Zr7Mo (P4/mmm)

Zr7Mo was derived from Ta7Mo (P4/mmm) by replacing Ta by Zr.

VASP relaxed the cell in r2SCAN, with PBE PAW potentials (Zr_sv, Mo_sv), a 500 eV cutoff, Gaussian smearing of 0.1 eV. A copy was also relaxed with PBEsol (VASP) and the machine-learned potential PET-OMAD-S.

Computing times, on virtual CPUs of a shared AMD EPYC server
Method | k-points | One run
r2SCAN (VASP) | 8×8×6 | 3.7 min on 4 CPUs
PBEsol (VASP) | 8×8×6 | 2.5 min on 2 CPUs
PET-OMAD-S | n/a | under 1 s on 1 CPU
One run is the wall time to compute the 8-atom cell from scratch, at fixed geometry with those k-points, plus any analysis of its bands, orbitals and charges, which differs between methods.

A machine-learned potential finds that this structure, once disturbed, distorts and gains at least 15 meV per atom. The density of states is a broadened average over interpolated bands, and can be 20% or more from the value at the Fermi level itself.

The crystal is tetragonal (P4/mmm). Its primitive cell in POSCAR format:
Zr7Mo
1.0
-4.9393 0 0
0 -4.9393 0
0 0 7.1626
Mo Zr
1 7
Direct
0.5 0.5 0.5
0 0 0
0 0 0.5
0.5 0.5 0
0 0.5 0.2748
0 0.5 0.7252
0.5 0 0.2748
0.5 0 0.7252

Property | r2SCAN | PBEsol | PET-OMAD-S
Formation energy (eV/atom) | 0.100 | 0.060 | 0.057
Volume per atom (Å³) | 21.84 | 20.88 | 20.80
Bulk modulus (GPa) | n/a | n/a | 92
Density of states at E_F (states/eV per atom) | 1.49 | 1.55 | n/a

It has no band gap in r2SCAN, and the states at the Fermi level are mainly Zr d. The force field EAM has no result, as it relaxes the crystal to another structure.

At 0 K, PET-OMAD-S finds it unstable, with imaginary vibration in a supercell of 64 atoms (down to 40i cm⁻¹). In r2SCAN it is unstable against its elements.